Triclinic RbHgBiBr5Cl from first principles

RbHgBiBr5Cl was derived from RbHgBiBr6 (P312) by replacing 16.7% of the Br by Cl in an ordered pattern.

r2SCAN: meta-GGA DFT (our DFT code), gave the structure
HSE06: hybrid DFT (VASP), at the r2SCAN geometry
PBEsol: plane-wave DFT (our DFT code), relaxed for itself

Computing times, on virtual CPUs of a shared AMD EPYC server
Method | k-points | One run
r2SCAN (our DFT code) | 4×4×3 | 1.9 min on 1 CPU
PBEsol (our DFT code) | 4×4×3 | 62 s on 1 CPU
LAK (VASP) | 4×4×3 | not given
r2SCANh (VASP) | 2×2×2 | not given
HSE06 (VASP) | 2×2×2 | not given
One run is the wall time to compute the 9-atom cell from scratch, at fixed geometry with those k-points, plus any analysis of its bands, orbitals and charges, which differs between methods.

Spin-orbit coupling is left out of the properties listed below, though the crystal holds Bi and Hg. The formation energy's elemental references include the Br2 molecule.

The crystal is triclinic (P1). Its primitive cell in extended XYZ format, in Å:
9
Lattice="7.3867 0.0222 0.1381 -3.674 6.261 -0.0999 0.1416 -0.037 7.4288" pbc="T T T"
Cl -0.808 6.228 5.223
Br 5.921 2.369 5.504
Br 2.296 3.792 5.498
Br -2.259 4.028 2.02
Br 4.849 0.029 2.227
Br 1.499 2.209 2.123
Rb 0.253 -0.021 7.243
Hg 3.755 2.133 3.735
Bi 0.053 4.181 3.725

At 0 K, r2SCAN finds a vibration that is very soft or unstable.

Band gap (eV): r2SCAN gives 2.88, HSE06 gives 3.50, PBEsol gives 2.49
Formation energy (eV/atom): r2SCAN gives −1.155, PBEsol gives −1.040
Volume per atom (Å³): r2SCAN gives 38.23, PBEsol gives 37.33
Bulk modulus (GPa): PBEsol gives 10
Harmonic-mean electron mass (m_e): r2SCAN gives 0.873, PBEsol gives 0.749
Mean electronic permittivity: r2SCAN gives 3.47, PBEsol gives 3.76

In r2SCAN the gap is direct; the valence edge is mainly Br p; the conduction edge is mainly Hg s and Br p.